Computed properties of BaMg2LaFe (Imma)

BaMg2LaFe was derived from BaMg2LaCo (P4/mmm) by replacing Co by Fe, then rearranging the Mg and La atoms into a pattern of space group Imma.

How was it computed?
Structure relaxed by r2SCAN in the program VASP. Relaxed separately: PBEsol (VASP) and the machine-learned potential PET-OMat-S.

Computing times, on virtual CPUs of a shared AMD EPYC server
Method | k-points | One run
r2SCAN (VASP) | 6×6×6 | not given
r2SCAN (GPAW) | 6×6×6 | 45 min on 8 CPUs
PBEsol (VASP) | 6×6×6 | not given
SCAN+rVV10 (VASP) | 6×6×6 | not given
LAK (VASP) | 6×6×6 | not given
PET-OMat-S | n/a | under 1 s on 1 CPU
One run is the wall time to compute the 10-atom cell from scratch, at fixed geometry with those k-points, plus any analysis of its bands, orbitals and charges, which differs between methods.

A machine-learned potential finds that this structure, once disturbed, distorts and gains at least 6 meV per atom. The properties listed below are for a state with no moment on Fe. The density of states is a broadened average over interpolated bands, and can be 20% or more from the value at the Fermi level itself.

Where are the atoms?
The crystal is orthorhombic (Imma). Its primitive cell in POSCAR format:
BaMg2LaFe
1.0
-5.1173 0.0418 5.3599
0.0418 -5.1173 5.3599
-0.0418 5.1173 5.3599
Mg La Fe Ba
4 2 2 2
Direct
0 0.5 0
0.5 0 0
0.5 0 0.5
0.5 0.5 0
0 0 0.5
0.5 0.5 0.5
0.5344 0.25 0.7156
0.4656 0.75 0.2844
0 0 0
0 0.5 0.5

What is known of its stability?
At 0 K, PET-OMat-S finds it unstable, with imaginary vibration at the zone centre (down to 76i cm⁻¹). In r2SCAN another ordering, of space group P4/mmm, lies 54 meV/atom lower.

What does the calculation predict?
Property | r2SCAN | PBEsol | PET-OMat-S
Formation energy (eV/atom) | 0.235 | 0.105 | 0.139
Volume per atom (Å³) | 28.07 | 27.11 | 28.71
Bulk modulus (GPa) | n/a | n/a | 33
Density of states within 0.4 eV of E_F (states/eV per atom) | 0.71 | 0.78 | n/a

It has no band gap in r2SCAN.